Relaxed structures: InGaPSb

In InGaPSb, one In atom in 7 was replaced by Zn or Pb. All runs used one cell of 28 atoms, in which the atoms and the lattice relaxed.

Zn substituting for In in InGaPSb (R3m), 1 in 7, relaxed in PBE (VASP):
{"group": "R3", "cell": {"a": 11.179, "c": 21.464}, "sites": [["Ga", "3a", 0, 0, 0.5076], ["Ga", "9b", 0.0473, 0.8099, 0.1724], ["Ga", "9b", 0.1447, 0.4316, 0.5075], ["In", "9b", 0.0501, 0.8069, 0.6573], ["In", "9b", 0.1462, 0.4227, 0.9913], ["P", "3a", 0, 0, 0.8746], ["P", "9b", 0.0478, 0.8089, 0.5376], ["P", "9b", 0.1428, 0.428, 0.8718], ["Sb", "3a", 0, 0, 0.3825], ["Sb", "9b", 0.041, 0.8249, 0.0472], ["Sb", "9b", 0.1434, 0.4264, 0.3822], ["Zn", "3a", 0, 0, 0.9835]]}

Pb substituting for In in InGaPSb (R3m), 1 in 7, relaxed in PBE (VASP):
{"group": "R3", "cell": {"a": 11.435, "c": 21.377}, "sites": [["Ga", "3a", 0, 0, 0.5073], ["Ga", "9b", 0.0473, 0.8098, 0.1756], ["Ga", "9b", 0.1416, 0.4266, 0.5077], ["In", "9b", 0.0488, 0.8135, 0.6566], ["In", "9b", 0.1411, 0.4311, 0.9899], ["P", "3a", 0, 0, 0.8689], ["P", "9b", 0.0476, 0.8101, 0.5365], ["P", "9b", 0.1428, 0.4289, 0.8698], ["Pb", "3a", 0, 0, 0.9946], ["Sb", "3a", 0, 0, 0.3809], ["Sb", "9b", 0.0499, 0.8012, 0.0486], ["Sb", "9b", 0.144, 0.4285, 0.3814]]}
